Relaxed structures: Hf5Al

In Hf5Al, a fraction x of the Hf atoms was replaced by Zr. Every composition used one cell of 6 atoms with 5 of these sites, and the atoms and the lattice relaxed.

Hf5Al (P-62m), relaxed in rMS-RPBEl (VASP):
{"group": "P-62m", "cell": {"a": 5.409, "c": 4.969}, "sites": [["Al", "1a", 0, 0, 0], ["Hf", "2c", "1/3", "2/3", 0], ["Hf", "3g", 0, 0.6779, 0.5]]}

Hf4ZrAl (P-6), relaxed in PBEsol (VASP):
{"group": "P-6", "cell": {"a": 5.372, "c": 4.96}, "sites": [["Al", "1a", 0, 0, 0], ["Hf", "1c", "1/3", "2/3", 0], ["Hf", "3k", 0.0034, 0.6802, 0.5], ["Zr", "1e", "2/3", "1/3", 0]]}

Hf4ZrAl (P-6), relaxed in rMS-RPBEl (VASP):
{"group": "P-6", "cell": {"a": 5.424, "c": 4.993}, "sites": [["Al", "1a", 0, 0, 0], ["Hf", "1c", "1/3", "2/3", 0], ["Hf", "3k", 0.005, 0.6813, 0.5], ["Zr", "1e", "2/3", "1/3", 0]]}

Hf2Zr3Al (Amm2), relaxed in PBEsol (VASP):
{"group": "Amm2", "cell": {"a": 5.006, "b": 9.297, "c": 5.408}, "sites": [["Al", "2a", 0, 0, 0.0014], ["Hf", "4e", 0.5, 0.1606, 0.1622], ["Zr", "2b", 0.5, 0, 0.6828], ["Zr", "4d", 0, 0.1686, 0.4957]]}

Hf2Zr3Al (Amm2), relaxed in rMS-RPBEl (VASP):
{"group": "Amm2", "cell": {"a": 5.044, "b": 9.403, "c": 5.479}, "sites": [["Al", "2a", 0, 0, 0.0017], ["Hf", "4e", 0.5, 0.1603, 0.1625], ["Zr", "2b", 0.5, 0, 0.6832], ["Zr", "4d", 0, 0.169, 0.495]]}

HfZr4Al (Amm2), relaxed in PBEsol (VASP):
{"group": "Amm2", "cell": {"a": 5.029, "b": 9.377, "c": 5.381}, "sites": [["Al", "2a", 0, 0, 0.9988], ["Hf", "2b", 0.5, 0, 0.6774], ["Zr", "4d", 0, 0.1649, 0.5039], ["Zr", "4e", 0.5, 0.1595, 0.158]]}

HfZr4Al (Amm2), relaxed in rMS-RPBEl (VASP):
{"group": "Amm2", "cell": {"a": 5.068, "b": 9.514, "c": 5.451}, "sites": [["Al", "2a", 0, 0, 0.0014], ["Hf", "2b", 0.5, 0, 0.3225], ["Zr", "4d", 0, 0.1646, 0.4955], ["Zr", "4e", 0.5, 0.1594, 0.8426]]}

Zr5Al (P-62m), relaxed in PBEsol (VASP):
{"group": "P-62m", "cell": {"a": 5.407, "c": 5.052}, "sites": [["Al", "1a", 0, 0, 0], ["Zr", "2c", "1/3", "2/3", 0], ["Zr", "3g", 0, 0.6811, 0.5]]}

Zr5Al (P-62m), relaxed in rMS-RPBEl (VASP):
{"group": "P-62m", "cell": {"a": 5.49, "c": 5.091}, "sites": [["Al", "1a", 0, 0, 0], ["Zr", "2c", "1/3", "2/3", 0], ["Zr", "3g", 0, 0.6813, 0.5]]}
